Monoclinic Hf2Se3Te from first principles

The starting structure is that of HfSe2 (P-3m1), with 1/4 of the Se replaced by Te in one ordered arrangement.

Method
We optimised the atoms and lattice with plane-wave PBE+D3(BJ) in GPAW, keeping the symmetry.

Computing times, on virtual CPUs of a shared server
Method | k-points | One run
PBE+D3(BJ) (GPAW) | 10×7×10 | 5.1 min on 8 CPUs
One run is the wall time to compute the 6-atom cell from scratch, at fixed geometry with those k-points, plus any analysis of its bands, orbitals and charges, which differs between methods.

The density of states is a broadened average over interpolated bands, and can be 20% or more from the value at the Fermi level itself. The orbitals' densities at the program's own Fermi level add up to more than the PBE+D3(BJ) density of states. Two such values in three are over 10% too low, and some by half. The k-mesh alone can make changes of about 3% in the density of states, so its trend here is hardly resolved.

Structure
The crystal is monoclinic (Cm). Its primitive cell in POSCAR format:
Hf2Se3Te
1.0
0 3.7513 0
-2.9469 0 5.8023
4.1072 -1.8757 5.7466
Se Te Hf
3 1 2
Direct
0.8721 0.4593 0.7442
0.1223 0.5432 0.2446
0.3706 0.9654 0.7412
0.6442 0.0231 0.2884
0.995 0.0009 0.99
0.4958 0.5081 0.9916

Properties
Method | Formation energy (eV/atom) | Volume per atom (Å³) | Density of states at E_F (states/eV per atom)
PBE+D3(BJ) | −1.199 | 25.49 | 0.11

It has no band gap in PBE+D3(BJ), and the states at the Fermi level are mainly Hf d and Se p.